Relaxed structures: InN

In InN, every N atom was replaced by C, P or As. Each began in the structure of InN, and the atoms and the lattice relaxed within its symmetry.

InC (Fm-3m), relaxed in LDA (CP2K):
{"group": "Fm-3m", "cell": {"a": 4.735}, "sites": [["C", "4b", 0, 0, 0.5], ["In", "4a", 0, 0, 0]]}

InAs (Fm-3m), relaxed in PBE+rVV10L (VASP):
{"group": "Fm-3m", "cell": {"a": 5.721}, "sites": [["As", "4b", 0, 0, 0.5], ["In", "4a", 0, 0, 0]]}

InC (Fm-3m), held on the lattice of InN, relaxed in PBEsol (GPAW):
{"group": "Fm-3m", "cell": {"a": 4.641}, "sites": [["C", "4b", 0, 0, 0.5], ["In", "4a", 0, 0, 0]]}

InC (Fm-3m), held on the lattice of InN, relaxed in LDA (CP2K):
{"group": "Fm-3m", "cell": {"a": 4.629}, "sites": [["C", "4b", 0, 0, 0.5], ["In", "4a", 0, 0, 0]]}
